Crystal record: ZrZn2Al (P4/mmm)

ZrZn2Al was derived from ZrZn2Ga (P4/mmm; itself made from HfZn2Ga by substitution) by replacing Ga by Al.

Structure relaxed by PBEsol in the program VASP. Also run on that structure: rSCAN (GPAW). Relaxed separately: the machine-learned potential MACE-MPA-0 and revPBE (GPAW).

Computing times, on virtual CPUs of a shared server
Method | k-points | One run
PBEsol (VASP) | 9×9×9 | not given
revPBE (GPAW) | 9×9×9 | 70 s on 2 CPUs
rSCAN (GPAW) | 9×9×9 | 2.8 min on 2 CPUs
MACE-MPA-0 | n/a | under 1 s on 1 CPU
One run is the wall time to compute the 4-atom cell from scratch, at fixed geometry with those k-points, plus any analysis of its bands, orbitals and charges, which differs between methods.

The density of states is a broadened average over interpolated bands, and can be 20% or more from the value at the Fermi level itself. The Fermi velocity is from interpolated bands, which at times puts it 10 to 20% too low.

Formation energy (eV/atom): PBEsol gives −0.418, MACE-MPA-0 gives −0.405, revPBE gives −0.394
Volume per atom (Å³): PBEsol gives 16.22, MACE-MPA-0 gives 16.80, revPBE gives 17.14
Bulk modulus (GPa): PBEsol gives 112, MACE-MPA-0 gives 120
Density of states at E_F (states/eV per atom): PBEsol gives 0.33, rSCAN gives 0.30, revPBE gives 0.34
Shear modulus (GPa): PBEsol gives 75, MACE-MPA-0 gives 78
Debye temperature from elasticity (K): PBEsol gives 447, MACE-MPA-0 gives 458
Highest phonon at Γ (cm⁻¹): PBEsol gives 323, MACE-MPA-0 gives 284
Mean Fermi velocity (10⁵ m/s): PBEsol gives 6.1, rSCAN gives 6.6, revPBE gives 6.0

It has no band gap in PBEsol, and the states at the Fermi level are mainly Zr d and Zn p.

At 0 K, PBEsol finds no imaginary vibration at the zone centre.

The crystal is tetragonal (P4/mmm). Its primitive cell in JSON:
{"lattice_angstrom": [[4.0042, 0.0, 0.0], [0.0, 4.0042, 0.0], [0.0, 0.0, 4.0472]], "species": ["Zn", "Zn", "Al", "Zr"], "fractional": [[0.5, 0.0, 0.5], [0.0, 0.5, 0.5], [0.0, 0.0, 0.0], [0.5, 0.5, 0.0]]}